Relaxed structures: Cr2MoS6

Sheets with different numbers of layers were taken from layered Cr2MoS6, stacked as in the bulk. Each sheet stands free in vacuum, and its atoms and in-plane lattice relaxed.

A sheet of Cr2MoS6 (C2/m), 1 layer, spin-polarized, relaxed in PBE+D3(BJ):
9
Lattice="8.2832 0.0382 0 -0.5866 3.0238 0 0 0 16.1616" pbc="T T F"
S 0.966 0.187 6.49
S 6.214 1.205 6.453
S 3.275 2.204 6.857
Cr 5.308 2.599 7.996
Mo -0.293 1.512 8.081
Cr 2.388 0.463 8.165
S 4.422 0.858 9.305
S 1.483 1.857 9.709
S 6.731 2.875 9.672

A sheet of Cr2MoS6 (C2/m), 2 layers, spin-polarized, relaxed in PBE+D3(BJ):
18
Lattice="8.3635 0.0034 0 -0.6055 3.1209 0 0 0 21.6626" pbc="T T F"
S 0.927 0.18 6.48
S 6.249 1.212 6.493
S 3.288 2.257 6.86
Cr 5.365 2.66 8.028
Cr 2.422 0.47 8.095
Mo -0.294 1.562 8.076
S 4.497 0.872 9.223
S 1.542 1.918 9.599
S 6.84 2.946 9.651
S 3.542 2.306 12.012
S 1.081 0.21 12.064
S 6.49 1.259 12.439
Mo 2.918 0.566 13.586
Cr 0.202 1.658 13.567
Cr 5.017 2.592 13.635
S 7.094 2.995 14.803
S 4.738 0.919 15.17
S 1.696 1.948 15.183
